Crystal record: Mn5Fe4Rh (P4/mmm)

This crystal was derived from Hf5Fe4Pd (P4/mmm) by replacing Hf by Mn, then replacing Pd by Rh.

Method
The geometry is from PBEsol (VASP, 500 eV cutoff) under symmetry constraints. Values from the machine-learned potential PET-OMat-S and optPBE-vdW (VASP) follow a separate relaxation.

Computing times, on virtual CPUs of a shared AMD EPYC server
Method | k-points | One run
PBEsol (VASP) | 12×12×2 | 2.6 min on 12 CPUs
optPBE-vdW (VASP) | 12×12×2 | 3.6 min on 16 CPUs
PET-OMat-S | n/a | under 1 s on 1 CPU
One run is the wall time to compute the 10-atom cell from scratch, at fixed geometry with those k-points, plus any analysis of its bands, orbitals and charges, which differs between methods.

The formation energy's elemental references include antiferromagnetic fcc Mn. The anisotropy is the energy with the spins across an axis, as a mean over such directions, less that with them along it. Here that axis is the crystal's main axis of symmetry. It is the spin-orbit part alone, with no dipolar or shape energy, for a perfectly ordered crystal at 0 K, from the magnetic force theorem on a finer k-mesh than the one listed (in the first method, 23×23×5). In tests on 17 metals, PBEsol gave the measured sign for 16, but came within a factor of two for only 10. optPBE-vdW is a nonlocal van der Waals functional whose exchange was fitted to molecular dimers. The spins were started parallel, and another order may lie lower.

Structure
The crystal is tetragonal (P4/mmm). Its primitive cell in extended XYZ format, in Å:
10
Lattice="2.8087 0 0 0 2.8087 0 0 0 14.1506" pbc="T T T"
Fe 1.404 1.404 1.349
Fe 1.404 1.404 12.802
Fe 1.404 1.404 4.084
Fe 1.404 1.404 10.066
Rh 1.404 1.404 7.075
Mn 0 0 0
Mn 0 0 2.725
Mn 0 0 11.426
Mn 0 0 5.464
Mn 0 0 8.686

Properties
Property | PBEsol | PET-OMat-S | optPBE-vdW
Formation energy (eV/atom) | 0.068 | 0.043 | 0.055
Spin moment per atom (μB) | 1.60 | n/a | 1.64
Volume per atom (Å³) | 11.16 | 11.64 | 11.73
Magnetocrystalline anisotropy (positive for an easy axis), in meV/atom | 0.010 | n/a | n/a

It has no band gap in PBEsol, and the states at the Fermi level are mainly Mn d and Fe d.

Stability
At 0 K, PET-OMat-S finds no imaginary vibration in a supercell of 40 atoms. In PBEsol it is unstable against its elements.